Relaxed structures: GaAlP2

Superlattices of GaAlP2 and GaInP2 were built with (110) interfaces. Each has n planes of Al and then n of In, and n was varied. Indices refer to the conventional cell of the ordered crystal (P-4m2). On the cubic axes of the simpler crystal in which Al and Ga aren't told apart, (110) is of the type {100}. Each stands free: its atoms and lattice relaxed, so the two kinds of layer share one in-plane lattice. The two pure crystals are given unstrained, in the same structure.

Ga2AlInP4 (P-42m), 1 + 1 superlattice, relaxed in PBE (VASP):
{"group": "P-42m", "cell": {"a": 5.611, "c": 5.627}, "sites": [["Al", "1c", 0, 0, 0.5], ["Ga", "2e", 0, 0.5, 0], ["In", "1b", 0.5, 0.5, 0.5], ["P", "4n", 0.2391, 0.2391, 0.2405]]}

Ga2AlInP4 (P2221), 2 + 2 superlattice, relaxed in PBE (VASP):
{"group": "P222_1", "cell": {"a": 5.629, "b": 11.218, "c": 5.612}, "sites": [["Al", "2d", 0.5, 0.1207, 0.25], ["Ga", "2c", 0, 0.1204, 0.75], ["Ga", "2c", 0, 0.3703, 0.25], ["In", "2d", 0.5, 0.3707, 0.75], ["P", "2a", 0.2543, 0, 0], ["P", "2b", 0.226, 0.5, 0], ["P", "4e", 0.2404, 0.24, 0.4865]]}

Ga2AlInP4 (P222), 3 + 3 superlattice, relaxed in PBE (VASP):
{"group": "P222", "cell": {"a": 5.611, "b": 5.63, "c": 16.824}, "sites": [["Al", "1e", 0.5, 0.5, 0], ["Al", "2s", 0, 0.5, 0.1599], ["Ga", "1a", 0, 0, 0], ["Ga", "1f", 0.5, 0, 0.5], ["Ga", "2q", 0, 0, 0.3279], ["Ga", "2r", 0.5, 0, 0.1613], ["In", "1g", 0, 0.5, 0.5], ["In", "2t", 0.5, 0.5, 0.3263], ["P", "4u", 0.2349, 0.2402, 0.2402], ["P", "4u", 0.2521, 0.2523, 0.9197], ["P", "4u", 0.2521, 0.2281, 0.5865]]}
